Relaxed structures: Ta3Ir2PdGaAl2

In Ta3Ir2PdGaAl2, a fraction x of the Al atoms was replaced by In. Every composition used one cell of 9 atoms with 2 of these sites, and the atoms and the lattice relaxed.

Ta3Ir2PdGaAlIn (Pm), relaxed in PBEsol (VASP):
{"group": "Pm", "cell": {"a": 7.52, "b": 2.91, "c": 7.545, "beta": 119.76}, "sites": [["Al", "1b", 0.6098, 0.5, 0.8948], ["Ga", "1b", 0.3142, 0.5, 0.3101], ["In", "1b", 0.8876, 0.5, 0.6064], ["Ir", "1b", 0.2794, 0.5, 0.9368], ["Ir", "1b", 0.9371, 0.5, 0.2672], ["Pd", "1a", 0.5862, 0, 0.6047], ["Ta", "1a", 0.2295, 0, 0.6006], ["Ta", "1a", 0.6002, 0, 0.2226], ["Ta", "1a", 0.9881, 0, 0.9889]]}

Ta3Ir2PdGaIn2 (Amm2), relaxed in PBEsol (VASP):
{"group": "Amm2", "cell": {"a": 2.926, "b": 13.14, "c": 7.695}, "sites": [["Ga", "2b", 0.5, 0, 0.308], ["In", "4e", 0.5, 0.1395, 0.7517], ["Ir", "4e", 0.5, 0.1675, 0.1094], ["Pd", "2a", 0, 0, 0.5793], ["Ta", "2a", 0, 0, 0.996], ["Ta", "4d", 0, 0.1871, 0.4133]]}
